Relaxed structures: Nb2Mn3Ge

In Nb2Mn3Ge, one Nb atom in 12 was replaced by Ti or Ta. All runs used one cell of 36 atoms, in which the atoms and the lattice relaxed.

Ti substituting for Nb in Nb2Mn3Ge (P63/mmc), 1 in 12, spin-polarized, relaxed in r2SCAN (doubtful):
{"group": "P31m", "cell": {"a": 8.544, "c": 8.014}, "sites": [["Ge", "3c", 0, 0.6654, 0.0002], ["Ge", "3c", 0, 0.6655, 0.5001], ["Mn", "3c", 0, 0.4956, 0.2503], ["Mn", "3c", 0, 0.8367, 0.7506], ["Mn", "6d", 0.1635, 0.3363, 0.2496], ["Mn", "6d", 0.1718, 0.6663, 0.7502], ["Nb", "1a", 0, 0, 0.4335], ["Nb", "2b", "1/3", "2/3", 0.0625], ["Nb", "2b", "1/3", "2/3", 0.4373], ["Nb", "3c", 0, 0.3334, 0.9382], ["Nb", "3c", 0, 0.335, 0.5629], ["Ti", "1a", 0, 0, 0.0607]]}

Ti substituting for Nb in Nb2Mn3Ge (P63/mmc), 1 in 12, spin-polarized, relaxed in PBEsol:
{"group": "P31m", "cell": {"a": 8.36, "c": 7.896}, "sites": [["Ge", "3c", 0, 0.6668, 0.5004], ["Ge", "3c", 0, 0.6684, 0.0002], ["Mn", "3c", 0, 0.4927, 0.2499], ["Mn", "3c", 0, 0.842, 0.7502], ["Mn", "6d", 0.1583, 0.3323, 0.2498], ["Mn", "6d", 0.1741, 0.6665, 0.7504], ["Nb", "1a", 0, 0, 0.4311], ["Nb", "2b", "1/3", "2/3", 0.0653], ["Nb", "2b", "1/3", "2/3", 0.4347], ["Nb", "3c", 0, 0.3328, 0.9353], ["Nb", "3c", 0, 0.3335, 0.5655], ["Ti", "1a", 0, 0, 0.0636]]}

Ta substituting for Nb in Nb2Mn3Ge (P63/mmc), 1 in 12, spin-polarized, relaxed in r2SCAN:
{"group": "P31m", "cell": {"a": 8.526, "c": 8.017}, "sites": [["Ge", "3c", 0, 0.3327, 0.5], ["Ge", "3c", 0, 0.3335, 0], ["Mn", "3c", 0, 0.1618, 0.2492], ["Mn", "3c", 0, 0.5043, 0.7499], ["Mn", "6d", 0.1608, 0.8297, 0.7505], ["Mn", "6d", 0.1712, 0.5047, 0.25], ["Nb", "1a", 0, 0, 0.5632], ["Nb", "2b", "1/3", "2/3", 0.5637], ["Nb", "2b", "1/3", "2/3", 0.9364], ["Nb", "3c", 0, 0.6666, 0.4367], ["Nb", "3c", 0, 0.6674, 0.0631], ["Ta", "1a", 0, 0, 0.9371]]}

Ta substituting for Nb in Nb2Mn3Ge (P63/mmc), 1 in 12, spin-polarized, relaxed in PBEsol:
{"group": "P31m", "cell": {"a": 8.371, "c": 7.897}, "sites": [["Ge", "3c", 0, 0.6659, 0.0001], ["Ge", "3c", 0, 0.6669, 0.4999], ["Mn", "3c", 0, 0.4924, 0.7498], ["Mn", "3c", 0, 0.8409, 0.2493], ["Mn", "6d", 0.159, 0.3327, 0.7504], ["Mn", "6d", 0.1744, 0.6668, 0.2501], ["Nb", "1a", 0, 0, 0.5645], ["Nb", "2b", "1/3", "2/3", 0.5654], ["Nb", "2b", "1/3", "2/3", 0.9348], ["Nb", "3c", 0, 0.333, 0.0651], ["Nb", "3c", 0, 0.3336, 0.435], ["Ta", "1a", 0, 0, 0.9345]]}
